Computed properties of Cu3Te2 (R32)

Cu3Te2 was built from Pd3Te2 (R32) by replacing Pd by Cu.

How was it computed?
r2SCAN: meta-GGA DFT (our DFT code), gave the structure
PBEsol: plane-wave DFT (our DFT code), relaxed for itself

Computing times, on virtual CPUs of a shared AMD EPYC server
Method | k-points | One run
r2SCAN (our DFT code) | 9×9×9 | 81 s on 1 CPU
PBEsol (our DFT code) | 9×9×9 | 66 s on 1 CPU
MS-B86bl (VASP) | 9×9×9 | not given
revTPSS (VASP) | 9×9×9 | not given
One run is the wall time to compute the 5-atom cell from scratch, at fixed geometry with those k-points, plus any analysis of its bands, orbitals and charges, which differs between methods.

The plasma energy is the unscreened one, from the bands' slopes on the Fermi surface, which was sampled on a fine grid of its own, and not on the k-mesh. It is not the plasmon's energy, which is shifted by transitions between bands. Among metals that have been measured, Drude fits to optical data mostly come within 10% of such values for simple and noble metals. They are up to about 40% lower for transition metals and their compounds, and lower still for strongly correlated ones. The mean over directions is a root mean square. The product ρλ of resistivity and mean free path follows from the Fermi surface alone, which was sampled on a fine grid of its own, and not on the k-mesh. It assumes one mean free path λ for all electrons, and gives neither ρ nor λ by itself. The smaller it is, the less resistivity a thin film's or wire's surfaces add. As a guide to real films it is rough: among metals that have been measured, fits to resistivity against thickness match it for some, and are larger for most, at times tenfold. The mean over directions is a harmonic one, and can be far from the value in any one direction: here the values in the basal plane and along c differ by a factor of up to 1.9.

What does the calculation predict?
Method | Formation energy (eV/atom) | Volume per atom (Å³) | Drude plasma energy (mean over directions), in eV | Resistivity times mean free path, ρλ (mean over directions), in 10⁻¹⁶ Ω m²
r2SCAN | −0.036 | 19.90 | 3.32 | 16.6
PBEsol | 0.000 | 19.04 | 3.54 | 15.3

It has no band gap in r2SCAN, and the states at the Fermi level are mainly Te p and Cu d. The hybrid HSE06 in our DFT code has no result, as it relaxes the crystal to another structure. The hybrid HISS in our DFT code has no result, as it relaxes the crystal to another structure.

What is known of its stability?
At 0 K, PBEsol finds almost no stiffness against one strain.

Where are the atoms?
The crystal is trigonal (R32). Its primitive cell in extended XYZ format, in Å:
5
Lattice="3.2267 1.8629 2.7592 -3.2267 1.8629 2.7592 0 -3.7259 2.7592" pbc="T T T"
Cu -1.763 1.863 2.759
Cu -0.732 -2.459 2.759
Cu 2.495 0.596 2.759
Te 0 0 2.28
Te 0 0 5.997